Relaxed structures: Fe2B

Films of Fe2B with (101) faces were cut to different thicknesses. Each has the bulk's composition, and bare surfaces. The in-plane lattice was held at the bulk's, and all atoms relaxed.

The (101) surface of Fe2B (I4/mcm), 8.0 Å film, spin-polarized, relaxed in PBEsol (GPAW):
15
Lattice="4.112 0 0 -1.062 3.9725 0 0 0 19.9601" pbc="T T F"
Fe 0.537 1.675 6.57
B -0.48 3.538 6.863
Fe 2.597 0.096 7.025
Fe 2.602 2.189 8.054
B 0.542 2.769 8.39
Fe 0.55 0.638 8.665
Fe 2.651 0.08 9.72
B 1.598 1.94 9.98
Fe -0.472 2.477 10.24
Fe 0.61 0.592 11.295
B 2.671 1.135 11.57
Fe 1.578 2.975 11.906
Fe -0.442 2.43 12.935
B 3.678 0.345 13.097
Fe 1.615 0.847 13.39
